Nb4Ge3 (I4/mmm)

Nb4Ge3 was modelled from Nb4Sn3 (I4/mmm) by replacing Sn by Ge.

The geometry is from r2SCAN (VASP, 500 eV cutoff) under symmetry constraints. Values from PBEsol (VASP) and the machine-learned potential PET-OMat-S follow a separate relaxation.

Computing times, on virtual CPUs of a shared Intel Xeon server
Method | k-points | One run
r2SCAN (VASP) | 10×10×10 | 3.9 min on 4 CPUs
PBEsol (VASP) | 10×10×10 | 2.8 min on 2 CPUs
rMS-RPBEl (VASP) | 10×10×10 | 6.2 min on 4 CPUs
PET-OMat-S | n/a | under 1 s on 1 CPU
One run is the wall time to compute the 7-atom cell from scratch, at fixed geometry with those k-points, plus any analysis of its bands, orbitals and charges, which differs between methods.

The density of states is a broadened average over interpolated bands, and can be 20% or more from the value at the Fermi level itself.

The crystal is tetragonal (I4/mmm). Its primitive cell in fractional coordinates:
a, b, c = 3.464, 3.464, 10.148 Å; α, β, γ = 99.83°, 80.17°, 90°
Nb 0.1472 0.8528 0.7056
Nb 0.8528 0.1472 0.2944
Nb 0.4295 0.5705 0.1411
Nb 0.5705 0.4295 0.8589
Ge 0 0 0
Ge 0.2895 0.7105 0.4211
Ge 0.7105 0.2895 0.5789

Formation energy (eV/atom): r2SCAN gives −0.311, PBEsol gives −0.348, PET-OMat-S gives −0.273
Volume per atom (Å³): r2SCAN gives 16.88, PBEsol gives 16.50, PET-OMat-S gives 17.26
Bulk modulus (GPa): PET-OMat-S gives 154
Density of states at E_F (states/eV per atom): r2SCAN gives 0.58, PBEsol gives 0.58

It has no band gap in r2SCAN, and the states at the Fermi level are mainly Nb d.

At 0 K, PET-OMat-S finds no imaginary vibration in a supercell of 28 atoms.